Relaxed structures: WPt5Cu4

Films of WPt5Cu4 with (110) faces were cut to different thicknesses. Each has the bulk's composition, and bare surfaces. The in-plane lattice was held at the bulk's, and all atoms relaxed.

WPt5Cu4 (P4/mmm), relaxed in PBEsol:
{"group": "P4/mmm", "cell": {"a": 2.758, "c": 17.911}, "sites": [["Cu", "2g", 0, 0, 0.2085], ["Cu", "2g", 0, 0, 0.4025], ["Pt", "1d", 0.5, 0.5, 0.5], ["Pt", "2h", 0.5, 0.5, 0.1061], ["Pt", "2h", 0.5, 0.5, 0.3047], ["W", "1a", 0, 0, 0]]}

The (110) surface of WPt5Cu4 (P4/mmm), 3.9 Å film, relaxed in r2SCAN:
20
Lattice="18.0073 0 0 0 3.9197 0 0 0 14.9523" pbc="T T F"
Cu 7.277 1.96 6.43
Cu 10.73 1.96 6.43
Pt 1.858 0 6.489
Pt 16.149 0 6.489
Pt 5.565 0 6.569
Pt 9.004 0 6.57
Pt 12.442 0 6.569
W 0 1.96 6.634
Cu 3.753 1.96 6.586
Cu 14.254 1.96 6.586
W 0 0 8.319
Cu 3.753 0 8.366
Cu 14.254 0 8.366
Pt 5.565 1.96 8.383
Pt 9.004 1.96 8.382
Pt 12.442 1.96 8.383
Cu 7.277 0 8.522
Cu 10.73 0 8.522
Pt 1.858 1.96 8.464
Pt 16.149 1.96 8.464

The (110) surface of WPt5Cu4 (P4/mmm), 3.9 Å film, relaxed in PBEsol:
20
Lattice="17.9105 0 0 0 3.9006 0 0 0 14.9523" pbc="T T F"
Cu 7.24 1.95 6.433
Cu 10.67 1.95 6.433
Pt 1.863 0 6.506
Pt 16.048 0 6.506
Pt 5.537 0 6.576
Pt 8.955 0 6.576
Pt 12.374 0 6.576
W 0 1.95 6.633
Cu 3.737 1.95 6.576
Cu 14.173 1.95 6.576
W 0 0 8.319
Cu 3.737 0 8.377
Cu 14.173 0 8.377
Pt 1.863 1.95 8.446
Pt 5.537 1.95 8.376
Pt 8.955 1.95 8.377
Pt 12.374 1.95 8.376
Pt 16.048 1.95 8.446
Cu 7.24 0 8.52
Cu 10.67 0 8.52

The (110) surface of WPt5Cu4 (P4/mmm), 5.9 Å film, relaxed in r2SCAN:
30
Lattice="18.0073 0 0 0 3.9197 0 0 0 16.9045" pbc="T T F"
Pt 1.798 0 6.431
Pt 16.21 0 6.431
Cu 3.659 1.96 6.489
Cu 14.348 1.96 6.489
Pt 5.419 0 6.584
Pt 9.004 0 6.598
Pt 12.589 0 6.584
W 0 1.96 6.562
Cu 7.186 1.96 6.577
Cu 10.822 1.96 6.577
W 0 0 8.452
Cu 3.611 0 8.452
Cu 7.196 0 8.452
Cu 10.811 0 8.452
Cu 14.397 0 8.452
Pt 1.844 1.96 8.452
Pt 5.346 1.96 8.452
Pt 9.004 1.96 8.452
Pt 12.662 1.96 8.452
Pt 16.163 1.96 8.452
Pt 5.419 0 10.32
Pt 9.004 0 10.307
Pt 12.589 0 10.32
W 0 1.96 10.343
Cu 7.186 1.96 10.327
Cu 10.822 1.96 10.327
Cu 3.659 1.96 10.416
Cu 14.348 1.96 10.416
Pt 1.798 0 10.474
Pt 16.21 0 10.474

The (110) surface of WPt5Cu4 (P4/mmm), 5.9 Å film, relaxed in PBEsol:
30
Lattice="17.9105 0 0 0 3.9006 0 0 0 16.9045" pbc="T T F"
Pt 1.805 0 6.458
Pt 16.105 0 6.458
Cu 3.65 1.95 6.498
Cu 14.261 1.95 6.498
Pt 5.399 0 6.592
Pt 8.955 0 6.602
Pt 12.511 0 6.592
W 0 1.95 6.564
Cu 7.156 1.95 6.577
Cu 10.755 1.95 6.577
W 0 0 8.452
Cu 3.604 0 8.452
Cu 7.164 0 8.452
Cu 10.746 0 8.452
Cu 14.306 0 8.452
Pt 1.844 1.95 8.452
Pt 5.334 1.95 8.452
Pt 8.955 1.95 8.452
Pt 12.576 1.95 8.452
Pt 16.067 1.95 8.452
Pt 5.399 0 10.313
Pt 8.955 0 10.302
Pt 12.511 0 10.313
W 0 1.95 10.341
Cu 7.156 1.95 10.328
Cu 10.755 1.95 10.328
Pt 1.805 0 10.446
Pt 16.105 0 10.446
Cu 3.65 1.95 10.407
Cu 14.261 1.95 10.407

The (110) surface of WPt5Cu4 (P4/mmm), 7.8 Å film, relaxed in r2SCAN:
40
Lattice="18.0073 0 0 0 3.9197 0 0 0 18.8568" pbc="T T F"
Pt 1.843 0 6.459
Pt 16.164 0 6.459
Cu 3.698 1.96 6.48
Cu 14.31 1.96 6.48
Pt 5.477 0 6.564
Pt 9.004 0 6.61
Pt 12.53 0 6.564
W 0 1.96 6.557
Cu 7.219 1.96 6.587
Cu 10.788 1.96 6.587
W 0 0 8.353
Cu 3.668 0 8.385
Cu 14.339 0 8.385
Cu 7.198 0 8.481
Cu 10.809 0 8.481
Pt 1.882 1.96 8.454
Pt 5.379 1.96 8.461
Pt 9.004 1.96 8.481
Pt 12.628 1.96 8.461
Pt 16.125 1.96 8.454
Pt 1.882 0 10.403
Pt 5.379 0 10.396
Pt 9.004 0 10.376
Pt 12.628 0 10.396
Pt 16.125 0 10.403
Cu 7.198 1.96 10.376
Cu 10.809 1.96 10.376
W 0 1.96 10.504
Cu 3.668 1.96 10.471
Cu 14.339 1.96 10.471
Pt 9.004 1.96 12.247
W 0 0 12.3
Cu 7.219 0 12.27
Cu 10.788 0 12.27
Pt 5.477 1.96 12.292
Pt 12.53 1.96 12.292
Cu 3.698 0 12.376
Cu 14.31 0 12.376
Pt 1.843 1.96 12.397
Pt 16.164 1.96 12.397

The (110) surface of WPt5Cu4 (P4/mmm), 7.8 Å film, relaxed in PBEsol:
40
Lattice="17.9105 0 0 0 3.9006 0 0 0 18.8568" pbc="T T F"
Pt 1.848 0 6.487
Pt 16.062 0 6.487
Cu 3.686 1.95 6.495
Cu 14.225 1.95 6.495
Pt 5.455 0 6.58
Pt 8.955 0 6.619
Pt 12.456 0 6.58
W 0 1.95 6.569
Cu 7.188 1.95 6.586
Cu 10.723 1.95 6.586
W 0 0 8.37
Cu 3.658 0 8.401
Cu 14.253 0 8.401
Cu 7.165 0 8.486
Cu 10.745 0 8.486
Pt 1.877 1.95 8.458
Pt 5.365 1.95 8.462
Pt 8.955 1.95 8.481
Pt 12.546 1.95 8.462
Pt 16.034 1.95 8.458
Pt 1.877 0 10.399
Pt 5.365 0 10.395
Pt 8.955 0 10.376
Pt 12.546 0 10.395
Pt 16.034 0 10.399
Cu 7.165 1.95 10.371
Cu 10.745 1.95 10.371
W 0 1.95 10.487
Cu 3.658 1.95 10.456
Cu 14.253 1.95 10.456
Pt 8.955 1.95 12.238
W 0 0 12.288
Cu 7.188 0 12.271
Cu 10.723 0 12.271
Pt 5.455 1.95 12.277
Pt 12.456 1.95 12.277
Cu 3.686 0 12.362
Cu 14.225 0 12.362
Pt 1.848 1.95 12.369
Pt 16.062 1.95 12.369
